Crystal record: SrCaRh2Ge2 (P4mm)

The starting structure is a calculated one from the Open Quantum Materials Database.

Structure relaxed by r2SCAN in our DFT code. Relaxed separately: PBEsol (our DFT code), the machine-learned potential PET-OMAD-S and the hybrid HSE06 (our DFT code).

Computing times, on virtual CPUs of a shared AMD EPYC server
Method | k-points | One run
r2SCAN (our DFT code) | 9×9×5 | 71 s on 1 CPU
r2SCAN (VASP) | 9×9×5 | not given
PBEsol (our DFT code) | 9×9×5 | 43 s on 1 CPU
r2SCAN+rVV10 (our DFT code) | 9×9×5 | 50 s on 1 CPU
HSE06 (our DFT code) | 9×9×5 | 80 s on 8 CPUs
PET-OMAD-S | n/a | under 1 s on 1 CPU
PBEsol+DMFT (w2dynamics) | 8×8×6 | not given
One run is the wall time to compute the 6-atom cell from scratch, at fixed geometry with those k-points, plus any analysis of its bands, orbitals and charges, which differs between methods. DMFT's k-points and times are for primitive cells, which can have fewer atoms, and one run covers its bands and all the iterations of its loop.

HSE06 tends to make a metal's bands too wide and its moments too large, so a GGA is often nearer to measurement. The density of states is a broadened average over interpolated bands, and can be 20% or more from the value at the Fermi level itself.

The crystal is tetragonal (P4mm). Its primitive cell in JSON:
{"lattice_angstrom": [[4.2035, 0.0, 0.0], [0.0, -4.2035, 0.0], [0.0, 0.0, -7.3943]], "species": ["Ca", "Ge", "Ge", "Sr", "Rh", "Rh"], "fractional": [[0.5, 0.5, 0.6409], [0.0, 0.0, 0.5272], [0.5, 0.5, 0.1619], [0.0, 0.0, 0.0035], [0.5, 0.0, 0.3426], [0.0, 0.5, 0.3426]]}

At 0 K, PBEsol finds no imaginary vibration at the zone centre.

Formation energy (eV/atom): r2SCAN gives −0.778, PBEsol gives −0.746, PET-OMAD-S gives −0.758, HSE06 gives −0.836
Bulk modulus (GPa): PBEsol gives 52, PET-OMAD-S gives 54, HSE06 gives 41
Density of states within 0.4 eV of E_F (states/eV per atom): r2SCAN gives 0.55, PBEsol gives 0.56, HSE06 gives 0.42
Shear modulus (GPa): PBEsol gives 35, PET-OMAD-S gives 36, HSE06 gives 33